Relaxed structures: PtCoCu2Al6

In PtCoCu2Al6, every Pt atom was replaced by Ru, Ag or Ir. Each began in the structure of PtCoCu2Al6, and the atoms and the lattice relaxed within its symmetry.

RuCoCu2Al6 (P3m1), relaxed in PBEsol (VASP):
{"group": "P3m1", "cell": {"a": 4.09, "c": 9.982}, "sites": [["Al", "1a", 0, 0, 0.312], ["Al", "1a", 0, 0, 0.8231], ["Al", "1b", "1/3", "2/3", 0.0219], ["Al", "1b", "1/3", "2/3", 0.5147], ["Al", "1c", "2/3", "1/3", 0.1705], ["Al", "1c", "2/3", "1/3", 0.6761], ["Co", "1a", 0, 0, 0.0676], ["Cu", "1c", "2/3", "1/3", 0.418], ["Cu", "1c", "2/3", "1/3", 0.9278], ["Ru", "1a", 0, 0, 0.5683]]}

AgCoCu2Al6 (P3m1), relaxed in r2SCAN (VASP):
{"group": "P3m1", "cell": {"a": 4.141, "c": 10.028}, "sites": [["Ag", "1a", 0, 0, 0.5791], ["Al", "1a", 0, 0, 0.3061], ["Al", "1a", 0, 0, 0.838], ["Al", "1b", "1/3", "2/3", 0.0307], ["Al", "1b", "1/3", "2/3", 0.4697], ["Al", "1c", "2/3", "1/3", 0.1701], ["Al", "1c", "2/3", "1/3", 0.6861], ["Co", "1a", 0, 0, 0.072], ["Cu", "1c", "2/3", "1/3", 0.4198], ["Cu", "1c", "2/3", "1/3", 0.9283]]}

IrCoCu2Al6 (P3m1), relaxed in r2SCAN (VASP):
{"group": "P3m1", "cell": {"a": 4.114, "c": 9.93}, "sites": [["Al", "1a", 0, 0, 0.3096], ["Al", "1a", 0, 0, 0.8252], ["Al", "1b", "1/3", "2/3", 0.0239], ["Al", "1b", "1/3", "2/3", 0.5158], ["Al", "1c", "2/3", "1/3", 0.1691], ["Al", "1c", "2/3", "1/3", 0.6769], ["Co", "1a", 0, 0, 0.0677], ["Cu", "1c", "2/3", "1/3", 0.4169], ["Cu", "1c", "2/3", "1/3", 0.9256], ["Ir", "1a", 0, 0, 0.5694]]}

IrCoCu2Al6 (P3m1), relaxed in PBEsol (VASP):
{"group": "P3m1", "cell": {"a": 4.11, "c": 9.931}, "sites": [["Al", "1a", 0, 0, 0.3097], ["Al", "1a", 0, 0, 0.8251], ["Al", "1b", "1/3", "2/3", 0.0235], ["Al", "1b", "1/3", "2/3", 0.5144], ["Al", "1c", "2/3", "1/3", 0.1696], ["Al", "1c", "2/3", "1/3", 0.6773], ["Co", "1a", 0, 0, 0.0675], ["Cu", "1c", "2/3", "1/3", 0.4176], ["Cu", "1c", "2/3", "1/3", 0.9262], ["Ir", "1a", 0, 0, 0.5691]]}
